Relaxed structures: Zr2PdSb3

The amount of Ti in Zr2PdSb3 was varied, by putting it in place of one Zr atom in cells of 24 and 12 atoms. In each cell the atoms and the lattice relaxed.

Zr2PdSb3 (P-4m2), relaxed in r2SCAN (our DFT code):
{"group": "P-4m2", "cell": {"a": 3.955, "c": 8.648}, "sites": [["Pd", "1a", 0, 0, 0], ["Sb", "1b", 0.5, 0.5, 0], ["Sb", "2g", 0, 0.5, 0.6211], ["Zr", "2g", 0, 0.5, 0.2621]]}

Zr2PdSb3 (P-4m2), relaxed in TM (VASP):
{"group": "P-4m2", "cell": {"a": 3.906, "c": 8.591}, "sites": [["Pd", "1a", 0, 0, 0], ["Sb", "1b", 0.5, 0.5, 0], ["Sb", "2g", 0, 0.5, 0.6168], ["Zr", "2g", 0, 0.5, 0.2607]]}

Zr2PdSb3 (P-4m2), relaxed in HSE06 (our DFT code):
{"group": "P-4m2", "cell": {"a": 3.929, "c": 8.635}, "sites": [["Pd", "1a", 0, 0, 0], ["Sb", "1b", 0.5, 0.5, 0], ["Sb", "2g", 0, 0.5, 0.6198], ["Zr", "2g", 0, 0.5, 0.2631]]}

Ti substituting for Zr in Zr2PdSb3 (P-4m2), 12.5% Ti, relaxed in r2SCAN (our DFT code):
24
Lattice="0 7.9083 0 -7.8379 0 0 3.919 3.9542 8.622" pbc="T T T"
Pd -3.919 0.014 0.015
Sb -5.929 1.977 0.032
Sb -1.909 1.977 0.032
Pd -3.919 3.94 0.015
Pd 0 3.954 0.065
Pd 0 7.909 0.065
Zr -3.919 1.977 2.254
Ti 0 1.977 2.303
Zr -3.919 5.931 2.257
Zr 0 5.931 2.274
Sb -5.917 3.916 3.243
Sb -1.921 3.916 3.243
Sb -5.917 7.947 3.243
Sb -1.921 7.947 3.243
Sb -3.919 5.931 5.308
Sb -3.919 9.885 5.319
Sb 0 9.885 5.283
Sb 0 5.931 5.371
Zr -1.97 3.956 6.36
Zr 1.97 3.956 6.36
Zr -1.97 7.907 6.36
Zr 1.97 7.907 6.36
Sb -1.961 9.885 8.605
Sb 1.961 9.885 8.605

Ti substituting for Zr in Zr2PdSb3 (P-4m2), 12.5% Ti, relaxed in PBEsol (our DFT code):
24
Lattice="0 7.8452 0 -7.7551 0 0 3.8776 3.9226 8.4981" pbc="T T T"
Pd -3.878 0.013 0.021
Sb -5.864 1.961 0.028
Sb -1.891 1.961 0.028
Pd -3.878 3.91 0.021
Pd 0 3.921 0.079
Pd 0 7.846 0.079
Zr -3.878 1.961 2.21
Ti 0 1.961 2.243
Zr -3.878 5.884 2.216
Zr 0 5.884 2.23
Sb -5.854 3.883 3.196
Sb -1.901 3.883 3.196
Sb -5.854 7.884 3.196
Sb -1.901 7.884 3.196
Sb -3.878 5.884 5.23
Sb -3.878 9.806 5.239
Sb 0 9.806 5.202
Sb 0 5.884 5.287
Zr -1.949 3.926 6.282
Zr 1.949 3.926 6.282
Zr -1.949 7.842 6.282
Zr 1.949 7.842 6.282
Sb -1.939 9.806 8.478
Sb 1.939 9.806 8.478

Ti substituting for Zr in Zr2PdSb3 (P-4m2), 12.5% Ti, relaxed in TM (VASP):
24
Lattice="0 7.8409 0 -7.7417 0 0 3.8708 3.9205 8.5366" pbc="T T T"
Pd -3.871 0.015 0.02
Sb -5.855 1.96 0.029
Sb -1.887 1.96 0.029
Pd -3.871 3.906 0.02
Pd 0 3.92 0.077
Pd 0 7.841 0.077
Zr -3.871 1.96 2.224
Zr -3.871 5.881 2.229
Zr 0 5.881 2.245
Ti 0 1.96 2.263
Sb -5.844 3.881 3.226
Sb -1.898 3.881 3.226
Sb -5.844 7.881 3.226
Sb -1.898 7.881 3.226
Sb -3.871 5.881 5.238
Sb -3.871 9.801 5.248
Sb 0 9.801 5.212
Sb 0 5.881 5.296
Zr -1.946 3.923 6.306
Zr 1.946 3.923 6.306
Zr -1.946 7.838 6.306
Zr 1.946 7.838 6.306
Sb -1.936 9.801 8.517
Sb 1.936 9.801 8.517

Ti substituting for Zr in Zr2PdSb3 (P-4m2), 12.5% Ti, relaxed in HSE06 (our DFT code):
24
Lattice="0 7.8551 0 -7.7898 0 0 3.8949 3.9276 8.6092" pbc="T T T"
Pd -3.895 0.018 0.01
Sb -5.903 1.964 0.035
Sb -1.887 1.964 0.035
Pd -3.895 3.91 0.01
Pd 0 3.932 0.062
Pd 0 7.851 0.062
Zr -3.895 1.964 2.254
Ti 0 1.964 2.33
Zr -3.895 5.891 2.253
Zr 0 5.891 2.283
Sb -5.878 3.89 3.249
Sb -1.911 3.89 3.249
Sb -5.878 7.893 3.249
Sb -1.911 7.893 3.249
Sb -3.895 5.891 5.283
Sb -3.895 9.819 5.3
Sb 0 9.819 5.267
Sb 0 5.891 5.356
Zr -1.958 3.929 6.342
Zr 1.958 3.929 6.342
Zr -1.958 7.854 6.342
Zr 1.958 7.854 6.342
Sb -1.952 9.819 8.594
Sb 1.952 9.819 8.594

Ti substituting for Zr in Zr2PdSb3 (P-4m2), 25% Ti, relaxed in r2SCAN (our DFT code):
12
Lattice="-3.8862 3.9824 0 -3.8862 -3.9824 0 3.8862 0 8.5278" pbc="T T T"
Sb -5.803 -1.991 0.014
Sb -1.969 -1.991 0.014
Pd -3.886 -0.006 0.092
Pd 0 0.006 0.092
Ti -3.886 -1.991 2.223
Zr -3.886 1.991 2.227
Sb -5.829 0 3.172
Sb -1.943 0 3.172
Sb 0 1.991 5.203
Sb 0 -1.991 5.282
Zr -1.943 0 6.31
Zr 1.943 0 6.31

Ti substituting for Zr in Zr2PdSb3 (P-4m2), 25% Ti, relaxed in PBEsol (our DFT code):
12
Lattice="-3.8486 3.9397 0 -3.8486 -3.9397 0 3.8486 0 8.4239" pbc="T T T"
Sb -5.747 -1.97 0.012
Sb -1.951 -1.97 0.012
Pd -3.849 -0.005 0.098
Pd 0 0.005 0.098
Ti -3.849 -1.97 2.183
Zr -3.849 1.97 2.193
Sb -5.773 0 3.142
Sb -1.924 0 3.142
Sb 0 1.97 5.128
Sb 0 -1.97 5.207
Zr -1.924 0 6.241
Zr 1.924 0 6.241

Ti substituting for Zr in Zr2PdSb3 (P-4m2), 25% Ti, relaxed in TM (VASP):
12
Lattice="-3.8354 3.9462 0 -3.8354 -3.9462 0 3.8354 0 8.4555" pbc="T T T"
Sb -5.725 -1.973 0.009
Sb -1.946 -1.973 0.009
Pd -3.835 -0.003 0.101
Pd 0 0.003 0.101
Ti -3.835 -1.973 2.204
Zr -3.835 1.973 2.207
Sb -5.753 0 3.163
Sb -1.918 0 3.163
Sb 0 1.973 5.134
Sb 0 -1.973 5.211
Zr -1.918 0 6.26
Zr 1.918 0 6.26

Ti substituting for Zr in Zr2PdSb3 (P-4m2), 25% Ti, relaxed in HSE06 (our DFT code):
12
Lattice="-3.8464 3.9754 0 -3.8464 -3.9754 0 3.8464 0 8.4996" pbc="T T T"
Sb -5.737 -1.988 0.01
Sb -1.956 -1.988 0.01
Pd -3.846 -0.001 0.1
Pd 0 0.001 0.1
Ti -3.846 -1.988 2.239
Zr -3.846 1.988 2.228
Sb -5.77 0 3.159
Sb -1.923 0 3.159
Sb 0 1.988 5.174
Sb 0 -1.988 5.251
Zr -1.923 0 6.284
Zr 1.923 0 6.284
